Relaxed structures from a DFT study of Al on Ti's site in TiO2 (I41/amd)

They can include metastable forms and reference structures, such as a clean host or a free molecule. Learned potentials proposed many of the starting structures, and made any amorphous part.

A periodic cell (AlO48Ti23, charge +3), relaxed in DD-RSH-CAM:
72
Lattice="0 0 9.58 -7.5551 7.5551 0 -9.4438 -1.8888 4.79" pbc="T T T"
Ti -3.89 2.875 1.175
Ti -7.524 6.479 1.246
O -5.709 2.88 1.646
O -9.414 6.669 1.616
O -7.625 2.813 3.173
O -3.915 2.852 3.247
O -11.303 6.647 3.168
O -7.536 6.615 3.191
Ti -5.622 -0.962 3.604
Ti -9.517 2.946 3.572
Ti -5.833 2.853 3.639
Ti -9.414 6.664 3.587
O -5.628 0.948 4.01
O -1.798 1.022 4.017
O -13.228 4.73 4.036
O -9.435 4.78 3.994
O -9.559 0.951 4.059
O -5.723 4.717 4.066
O -9.581 2.932 5.521
O -9.414 6.669 5.541
O -5.621 -0.922 5.569
O -13.215 2.844 5.574
O -5.784 2.791 5.594
O -9.291 -0.852 5.773
Al -9.878 1.22 5.767
Ti -5.353 0.933 5.886
Ti -1.769 0.976 5.955
Ti -13.214 4.722 6.009
Ti -5.695 4.699 6.021
Ti -9.477 4.777 5.989
O -8.121 -0.3 6.294
O -3.671 0.978 6.374
O -15.099 4.687 6.44
O -11.344 4.789 6.434
O -7.588 4.751 6.443
O -11.393 0.984 6.576
O -8.555 0.839 7.002
O -5.697 0.942 7.815
O -1.867 0.953 7.98
O -13.226 4.714 7.982
O -5.705 4.734 7.986
O -9.458 4.768 7.965
Ti -3.655 0.945 8.44
Ti -15.102 4.71 8.409
Ti -11.344 4.744 8.394
Ti -7.602 4.775 8.365
Ti -11.662 0.985 8.456
Ti -7.316 0.95 8.577
O -11.313 2.827 8.8
O -7.644 2.802 8.815
O -3.811 2.848 8.836
O -11.338 6.642 8.813
O -7.544 -0.933 8.88
O -7.573 6.695 8.904
O -3.778 0.966 10.344
O -11.329 4.737 10.348
O -11.37 0.974 10.378
O -7.443 0.954 10.412
O -15.11 4.711 10.393
O -7.568 4.708 10.361
Ti -7.46 -1.027 10.814
Ti -7.617 2.832 10.783
Ti -11.359 2.855 10.784
Ti -11.286 6.609 10.787
O -5.635 -0.971 11.22
O -9.395 -0.883 11.246
O -13.264 2.815 11.212
O -9.471 2.841 11.191
O -11.367 2.883 12.735
O -7.527 -0.93 12.783
Ti -9.38 -0.871 13.123
Ti -13.262 2.866 13.17

A periodic cell (AlO48Ti23, charge +2, net moment 1 μB), relaxed in DD-RSH-CAM:
72
Lattice="0 0 9.58 -7.5551 7.5551 0 -9.4438 -1.8888 4.79" pbc="T T T"
Ti -3.705 2.839 1.233
Ti -7.541 6.282 1.3
O -9.389 6.697 1.619
O -5.661 2.778 1.659
O -7.57 2.781 3.2
O -3.773 2.809 3.189
O -11.317 6.636 3.161
O -7.547 6.557 3.206
Ti -5.637 -0.953 3.607
Ti -5.657 2.803 3.601
Ti -9.451 3.083 3.567
Ti -9.444 6.724 3.591
O -9.452 0.809 3.711
O -5.702 0.92 4.04
O -1.89 0.974 4.027
O -13.193 4.721 4.035
O -5.659 4.685 4.028
O -9.435 4.806 3.979
O -9.456 0.177 4.835
O -9.443 2.88 5.481
O -5.712 -0.948 5.572
O -13.249 2.83 5.581
O -5.69 2.815 5.584
O -9.511 6.614 5.555
Ti -5.766 0.933 6.01
Ti -2.015 0.967 5.984
Ti -13.222 4.719 5.992
Ti -5.632 4.671 6.001
Ti -9.47 4.784 6.027
Al -9.46 1.356 6.344
O -3.82 0.957 6.415
O -15.144 4.74 6.413
O -11.336 4.728 6.43
O -11.291 1.037 6.488
O -7.623 0.989 6.481
O -7.554 4.734 6.458
O -1.884 0.898 7.915
O -5.677 0.918 7.974
O -13.227 4.706 7.952
O -9.441 4.696 7.959
O -5.669 4.706 7.983
O -9.45 1.034 8.085
Ti -7.554 0.884 8.414
Ti -11.361 0.993 8.441
Ti -3.806 0.957 8.395
Ti -7.532 4.593 8.364
Ti -15.09 4.672 8.396
Ti -11.353 4.736 8.408
O -7.538 -0.982 8.804
O -7.514 2.801 8.845
O -3.736 2.828 8.825
O -11.333 6.614 8.819
O -11.373 2.856 8.858
O -7.555 6.593 8.965
O -15.042 4.673 10.344
O -11.333 0.947 10.403
O -7.576 0.877 10.389
O -3.736 0.955 10.354
O -7.56 4.597 10.432
O -11.298 4.741 10.376
Ti -7.45 -1.03 10.744
Ti -7.521 2.675 10.848
Ti -11.324 2.851 10.809
Ti -11.294 6.627 10.774
O -9.439 -1.146 11.089
O -5.635 -0.945 11.2
O -13.215 2.816 11.242
O -9.444 2.832 11.223
O -7.557 -1.021 12.707
O -11.315 2.844 12.782
Ti -9.436 -1.243 12.868
Ti -13.214 2.825 13.2

A periodic cell (AlO48Ti23, charge +1), relaxed in DD-RSH-CAM:
72
Lattice="0 0 9.58 -7.5551 7.5551 0 -9.4438 -1.8888 4.79" pbc="T T T"
Ti -3.702 2.835 1.224
Ti -7.55 6.3 1.28
O -5.66 2.788 1.645
O -9.396 6.661 1.621
O -7.556 2.821 3.181
O -3.781 2.799 3.188
O -7.551 6.543 3.21
O -11.319 6.605 3.161
Ti -5.652 -0.956 3.597
Ti -5.661 2.809 3.595
Ti -9.452 2.951 3.586
Ti -9.447 6.663 3.601
O -9.46 0.837 3.712
O -5.696 0.921 4.03
O -1.899 0.946 4.016
O -13.195 4.718 4.036
O -9.439 4.738 3.999
O -5.648 4.696 4.025
O -9.454 0.063 4.927
O -9.444 2.846 5.508
O -9.488 6.596 5.548
O -5.703 -0.951 5.572
O -13.256 2.83 5.573
O -5.682 2.822 5.573
Ti -5.747 0.934 6.006
Ti -1.982 0.952 5.977
Ti -13.224 4.717 5.989
Ti -9.464 4.744 6.002
Ti -5.641 4.678 5.993
Al -9.455 1.262 6.282
O -3.812 0.957 6.405
O -15.145 4.733 6.415
O -11.333 4.719 6.423
O -7.558 4.725 6.442
O -7.581 1.019 6.484
O -11.321 1.056 6.486
O -1.903 0.846 7.899
O -5.659 0.915 7.976
O -9.447 0.986 8.047
O -13.223 4.701 7.95
O -9.44 4.707 7.96
O -5.675 4.716 7.977
Ti -7.54 0.904 8.394
Ti -3.782 0.948 8.384
Ti -11.357 0.97 8.422
Ti -7.542 4.634 8.354
Ti -15.098 4.688 8.391
Ti -11.344 4.723 8.403
O -7.535 -0.974 8.799
O -11.359 2.845 8.845
O -7.524 2.824 8.833
O -3.734 2.826 8.815
O -11.345 6.6 8.819
O -7.55 6.645 8.987
O -15.074 4.688 10.343
O -11.356 0.938 10.382
O -7.545 0.893 10.371
O -3.731 0.949 10.351
O -7.57 4.613 10.413
O -11.295 4.726 10.371
Ti -7.487 -1.015 10.757
Ti -7.519 2.687 10.833
Ti -11.323 2.836 10.802
Ti -11.305 6.619 10.771
O -9.439 -1.023 11.113
O -5.632 -0.94 11.193
O -13.225 2.819 11.228
O -9.445 2.793 11.223
O -7.534 -1.051 12.694
O -11.334 2.868 12.764
Ti -9.437 -1.086 12.949
Ti -13.215 2.825 13.193

A periodic cell (AlO48Ti23, charge -1), relaxed in DD-RSH-CAM:
72
Lattice="0 0 9.58 -7.5551 7.5551 0 -9.4438 -1.8888 4.79" pbc="T T T"
Ti -3.706 2.824 1.194
Ti -7.561 6.682 1.198
O -5.67 2.838 1.631
O -9.449 6.613 1.628
O -3.759 2.831 3.15
O -7.552 2.827 3.168
O -11.332 6.598 3.166
O -7.557 6.606 3.174
Ti -5.67 -0.94 3.592
Ti -9.442 2.795 3.628
Ti -5.658 2.834 3.574
Ti -9.444 6.603 3.612
O -5.658 0.947 4.01
O -1.888 0.943 4.015
O -13.217 4.721 4.018
O -9.442 4.705 4.034
O -5.655 4.722 4.018
O -9.441 0.945 4.082
O -9.449 -0.942 5.597
O -5.672 -0.949 5.553
O -13.222 2.837 5.553
O -9.443 2.828 5.598
O -5.67 2.837 5.556
O -9.445 6.614 5.552
Al -9.443 0.943 5.988
Ti -5.737 0.949 5.986
Ti -1.9 0.931 5.986
Ti -9.435 4.646 5.988
Ti -13.22 4.72 5.986
Ti -5.67 4.716 5.987
O -11.328 0.946 6.381
O -7.558 0.947 6.381
O -3.773 0.947 6.423
O -15.107 4.727 6.423
O -11.335 4.724 6.422
O -7.55 4.729 6.419
O -9.444 0.941 7.896
O -5.684 0.94 7.94
O -1.891 0.942 7.957
O -13.22 4.717 7.957
O -9.441 4.717 7.964
O -5.665 4.723 7.956
Ti -11.295 0.94 8.349
Ti -7.595 0.949 8.349
Ti -3.788 0.943 8.365
Ti -15.114 4.727 8.384
Ti -11.331 4.719 8.385
Ti -7.557 4.73 8.401
O -7.558 -0.946 8.809
O -11.32 2.834 8.81
O -7.55 2.836 8.806
O -3.776 2.83 8.801
O -11.335 6.611 8.805
O -7.55 6.628 8.823
O -11.323 0.945 10.336
O -7.574 0.943 10.333
O -3.784 0.939 10.346
O -15.117 4.722 10.348
O -11.334 4.722 10.348
O -7.562 4.718 10.343
Ti -7.568 -0.93 10.778
Ti -11.317 2.815 10.777
Ti -7.542 2.845 10.777
Ti -11.326 6.613 10.776
O -9.443 -0.928 11.223
O -5.666 -0.937 11.208
O -13.221 2.834 11.207
O -9.445 2.824 11.224
O -7.555 -0.939 12.746
O -11.333 2.819 12.747
Ti -9.449 -0.907 13.208
Ti -13.22 2.83 13.171

A periodic cell (AlO48Ti23, net moment 1 μB), relaxed in DD-RSH-CAM:
72
Lattice="0 0 9.58 -7.5551 7.5551 0 -9.4438 -1.8888 4.79" pbc="T T T"
Ti -3.707 2.825 1.192
Ti -7.559 6.473 1.242
O -5.673 2.828 1.628
O -9.422 6.661 1.61
O -3.757 2.834 3.143
O -11.322 6.597 3.15
O -7.555 2.807 3.168
O -7.557 6.527 3.194
Ti -5.656 -0.944 3.588
Ti -9.444 2.799 3.609
Ti -5.654 2.83 3.568
Ti -9.445 6.609 3.62
O -5.653 0.943 4.006
O -1.874 0.949 4.013
O -13.207 4.72 4.013
O -9.455 4.705 4.022
O -5.643 4.715 4.017
O -9.447 0.907 4.102
O -5.668 -0.949 5.545
O -9.455 6.624 5.543
O -13.227 2.837 5.555
O -5.689 2.833 5.556
O -9.442 2.852 5.579
O -9.448 -0.896 5.79
Ti -5.749 0.939 5.976
Ti -1.945 0.946 5.97
Al -9.451 1.05 6.02
Ti -13.213 4.72 5.979
Ti -9.447 4.675 5.976
Ti -5.657 4.7 5.982
O -11.315 0.93 6.373
O -7.583 0.919 6.372
O -3.784 0.953 6.406
O -11.337 4.726 6.415
O -7.554 4.74 6.42
O -15.129 4.756 6.409
O -5.69 0.948 7.927
O -9.446 1.014 7.922
O -13.227 4.714 7.946
O -1.894 0.946 7.951
O -9.441 4.73 7.957
O -5.67 4.732 7.953
Ti -7.598 0.952 8.346
Ti -11.302 0.952 8.358
Ti -3.801 0.95 8.358
Ti -15.107 4.723 8.388
Ti -11.333 4.723 8.383
Ti -7.557 4.728 8.363
O -7.573 -0.948 8.805
O -11.334 2.844 8.807
O -7.546 2.843 8.804
O -3.781 2.832 8.797
O -11.345 6.615 8.799
O -7.552 6.66 8.882
O -11.331 0.949 10.331
O -7.564 0.934 10.329
O -3.788 0.944 10.335
O -15.109 4.723 10.344
O -11.31 4.73 10.348
O -7.566 4.692 10.357
Ti -7.523 -0.957 10.762
Ti -11.317 2.828 10.775
Ti -7.536 2.779 10.783
Ti -11.317 6.624 10.762
O -9.443 -0.922 11.225
O -5.659 -0.938 11.192
O -13.22 2.834 11.203
O -9.442 2.807 11.216
O -7.548 -0.947 12.738
O -11.332 2.81 12.744
Ti -9.451 -0.902 13.095
Ti -13.219 2.83 13.169

A periodic cell (AlO48Ti23, charge +2, atomic moments summing to 0.9 μB), relaxed in r2SCAN:
72
Lattice="0 0 9.58 -7.5551 7.5551 0 -9.4438 -1.8888 4.79" pbc="T T T"
Ti -3.823 2.851 1.166
Ti -7.534 6.721 1.176
O -5.666 2.914 1.612
O -9.422 6.646 1.583
O -7.589 2.829 3.173
O -3.849 2.812 3.223
O -11.293 6.612 3.183
O -7.526 6.639 3.167
Ti -9.492 2.864 3.525
Ti -5.617 -0.963 3.586
Ti -5.771 2.828 3.591
Ti -9.408 6.603 3.585
O -9.533 0.952 3.867
O -5.613 0.937 3.953
O -1.802 0.958 3.959
O -13.196 4.725 4.004
O -9.412 4.717 3.975
O -5.679 4.7 4.012
O -9.464 -0.859 5.523
O -9.531 2.783 5.514
O -5.741 -0.91 5.589
Al -9.826 0.962 5.624
O -13.211 2.835 5.567
O -5.83 2.77 5.591
O -9.395 6.601 5.55
Ti -5.386 0.931 5.891
Ti -1.74 0.91 5.918
Ti -9.45 4.648 5.953
Ti -13.218 4.719 5.984
Ti -5.694 4.674 5.994
O -3.671 0.962 6.307
O -7.575 4.704 6.397
O -15.104 4.75 6.388
O -11.33 4.78 6.372
O -11.36 0.932 6.468
O -8.641 0.964 7.102
O -5.641 0.95 7.82
O -1.861 0.894 7.929
O -13.217 4.678 7.965
O -9.441 4.677 7.961
O -5.672 4.718 7.972
O -9.31 0.954 8.268
Ti -11.54 0.946 8.392
Ti -3.67 0.927 8.393
Ti -15.099 4.689 8.377
Ti -11.325 4.719 8.356
Ti -7.575 4.751 8.378
Ti -7.268 0.939 8.694
O -11.316 2.815 8.744
O -7.48 -0.944 8.824
O -7.512 2.831 8.826
O -3.748 2.83 8.785
O -11.331 6.613 8.762
O -7.534 6.628 8.775
O -11.323 0.939 10.347
O -3.808 0.944 10.331
O -11.32 4.715 10.337
O -15.12 4.683 10.38
O -7.573 4.777 10.375
O -7.35 0.944 10.506
Ti -11.356 2.82 10.738
Ti -7.469 -1.046 10.812
Ti -7.574 2.959 10.783
Ti -11.28 6.585 10.764
O -9.372 -0.9 11.146
O -9.448 2.821 11.126
O -5.614 -1.017 11.194
O -13.248 2.771 11.153
O -11.358 2.881 12.711
O -7.516 -0.969 12.77
Ti -9.386 -0.944 13.132
Ti -13.237 2.847 13.15
